Relaxed structures: Ru5Cu3

Hydrostatic pressure was applied to Ru5Cu3. The atoms and the lattice relaxed at each pressure.

Ru5Cu3 (Im-3m), at 2 GPa, spin-polarized, relaxed in PBEsol (VASP):
{"group": "Im-3m", "cell": {"a": 5.894}, "sites": [["Cu", "6b", 0, 0, 0.5], ["Ru", "2a", 0, 0, 0], ["Ru", "8c", 0.25, 0.25, 0.25]]}

Ru5Cu3 (Im-3m), at 4 GPa, spin-polarized, relaxed in PBEsol (VASP):
{"group": "Im-3m", "cell": {"a": 5.88}, "sites": [["Cu", "6b", 0, 0, 0.5], ["Ru", "2a", 0, 0, 0], ["Ru", "8c", 0.25, 0.25, 0.25]]}

Ru5Cu3 (Im-3m), at 6 GPa, spin-polarized, relaxed in PBEsol (VASP):
{"group": "Im-3m", "cell": {"a": 5.866}, "sites": [["Cu", "6b", 0, 0, 0.5], ["Ru", "2a", 0, 0, 0], ["Ru", "8c", 0.25, 0.25, 0.25]]}

Ru5Cu3 (Im-3m), at 8 GPa, spin-polarized, relaxed in PBEsol (VASP):
{"group": "Im-3m", "cell": {"a": 5.852}, "sites": [["Cu", "6b", 0, 0, 0.5], ["Ru", "2a", 0, 0, 0], ["Ru", "8c", 0.25, 0.25, 0.25]]}
